Computed properties of Au5Ag3Sn8 (P-3m1)

This crystal was built from Au5Cu3Sn8 (P-3m1; itself made from AuSn by substitution) by replacing Cu by Ag.

Method
We optimised the atoms and lattice with plane-wave PBEsol in Quantum ESPRESSO, keeping the symmetry. For comparison we relaxed it with the machine-learned potential PET-OMat-S.

Computing times, on virtual CPUs of a shared server
Method | k-points | One run
PBEsol (Quantum ESPRESSO) | 8×8×2 | 5.1 min on 16 CPUs
r2SCAN (VASP) | 8×8×2 | not given
PET-OMat-S | n/a | under 1 s on 1 CPU
One run is the wall time to compute the 16-atom cell from scratch, at fixed geometry with those k-points, plus any analysis of its bands, orbitals and charges, which differs between methods.

The density of states is a broadened average over interpolated bands, and can be 20% or more from the value at the Fermi level itself.

Structure
The crystal is trigonal (P-3m1). Its primitive cell in extended XYZ format, in Å:
16
Lattice="4.3247 0 0 -2.1624 3.7453 0 0 0 22.1597" pbc="T T T"
Ag 0 0 19.392
Ag 0 0 2.768
Ag 0 0 11.08
Sn 2.162 1.248 17.948
Sn 0 2.497 15.228
Sn 2.162 1.248 1.31
Sn 0 2.497 20.849
Sn 2.162 1.248 6.932
Sn 0 2.497 4.211
Sn 2.162 1.248 12.534
Sn 0 2.497 9.626
Au 0 0 16.634
Au 0 0 13.838
Au 0 0 0
Au 0 0 5.526
Au 0 0 8.321

Properties
Property | Method and value
Formation energy (eV/atom) | PBEsol gives −0.151, PET-OMat-S gives −0.137
Volume per atom (Å³) | PBEsol gives 22.43, PET-OMat-S gives 24.00
Bulk modulus (GPa) | PET-OMat-S gives 64
Density of states within 0.4 eV of E_F (states/eV per atom) | PBEsol gives 0.36

It has no band gap in PBEsol.

Stability
At 0 K, PET-OMat-S finds no imaginary vibration in a supercell of 64 atoms.